Relaxed structures: Ta3Pt

In Ta3Pt, a fraction x of the Pt atoms was replaced by Ni. Every composition used one cell of 8 atoms with 2 of these sites, and the atoms and the lattice relaxed.

Ta3Pt (Pm-3n), relaxed in HISS (our DFT code):
{"group": "Pm-3n", "cell": {"a": 5.153}, "sites": [["Pt", "2a", 0, 0, 0], ["Ta", "6c", 0, 0.5, 0.25]]}

Ta6NiPt (Pm-3), relaxed in BEEF-vdW (VASP):
{"group": "Pm-3", "cell": {"a": 5.155}, "sites": [["Ni", "1a", 0, 0, 0], ["Pt", "1b", 0.5, 0.5, 0.5], ["Ta", "6f", 0, 0.5, 0.2489]]}

Ta6NiPt (Pm-3), relaxed in HISS (our DFT code):
{"group": "Pm-3", "cell": {"a": 5.106}, "sites": [["Ni", "1a", 0, 0, 0], ["Pt", "1b", 0.5, 0.5, 0.5], ["Ta", "6f", 0, 0.5, 0.2488]]}
